Relaxed structures: Zn5S4Se

One point defect at a time was put into Zn5S4Se: S vacancy (site 4 of 4); Zn vacancy (site 5 of 5). The perfect cell has 30 atoms. Its lattice was held, and the atoms relaxed.

Zn5S4Se (Cm), relaxed in PBEsol (VASP):
{"group": "Cm", "cell": {"a": 6.626, "b": 3.825, "c": 15.82, "beta": 98.03}, "sites": [["S", "2a", 0.0149, 0.5, 0.5452], ["S", "2a", 0.0509, 0, 0.1518], ["S", "2a", 0.2828, 0.5, 0.3482], ["S", "2a", 0.3185, 0, 0.9556], ["Se", "2a", 0.416, 0.5, 0.7485], ["Zn", "2a", 0.0012, 0, 0.0036], ["Zn", "2a", 0.2336, 0.5, 0.1998], ["Zn", "2a", 0.269, 0, 0.8078], ["Zn", "2a", 0.3641, 0.5, 0.593], ["Zn", "2a", 0.4656, 0, 0.3966]]}

A neutral S vacancy (site 4 of 4) in Zn5S4Se (Cm), 30-atom cell, relaxed in PBEsol (VASP):
29
Lattice="5.7382 -3.3129 0 5.7382 3.3129 0 -1.9127 1.1043 15.665" pbc="T T T"
Zn 3.928 -0.072 0.03
Zn 7.762 -0.058 0.03
Zn 5.929 3.2 0.554
S 7.565 -0.052 2.355
S 3.825 0.096 2.355
Zn 1.599 0.835 2.881
Zn 5.812 1.506 2.881
Zn 9.169 1.329 3.222
S 1.816 1.098 5.28
S 5.692 1.187 5.28
S 9.502 1.137 5.458
Zn 5.722 -1.029 6.109
Zn 3.749 2.18 6.109
Zn 7.544 2.267 6.211
S 5.745 -1.09 8.471
S 3.813 2.191 8.471
S 7.625 2.22 8.535
Zn 9.567 1.099 9.228
Zn 1.91 1.121 9.318
Zn 5.719 1.094 9.318
Se 9.619 1.069 11.684
Se 1.983 1.079 11.784
Se 5.793 1.052 11.784
Zn 3.885 -0.088 12.742
Zn 7.754 -0.012 12.742
Zn 5.774 3.289 12.68
S 5.806 3.271 15.006
S 3.934 -0.16 15.083
S 2.103 3.295 15.083

A neutral Zn vacancy (site 5 of 5) in Zn5S4Se (Cm), 30-atom cell, spin-polarized, relaxed in PBEsol (VASP):
29
Lattice="5.7382 -3.3129 0 5.7382 3.3129 0 -1.9127 1.1043 15.665" pbc="T T T"
Zn 3.827 0 0.029
Zn 7.652 -0.001 0.029
S 0.003 -0.001 2.282
S 3.827 -0.001 2.377
S 7.653 -0.001 2.377
Zn 3.881 -2.24 3.067
Zn 1.862 1.073 3.068
Zn 5.74 1.164 3.068
S 3.827 -2.21 5.434
S 1.913 1.104 5.435
S 5.739 1.104 5.435
Zn 1.913 -1.104 6.177
Zn 5.739 -1.107 6.177
Zn 3.828 2.209 6.177
S 1.912 -1.104 8.534
S 5.736 -1.103 8.534
S 3.823 2.21 8.534
Zn 3.824 -2.208 9.291
Zn 1.91 1.105 9.284
Zn 5.736 1.106 9.284
Se 3.824 -2.208 11.743
Se 1.91 1.105 11.739
Se 5.737 1.106 11.739
Zn 0.001 0 12.772
Zn 3.824 0.005 12.771
Zn 7.645 -0.001 12.771
S -0.02 0.012 15.015
S 3.826 -0.025 15.014
S 7.673 0.012 15.014
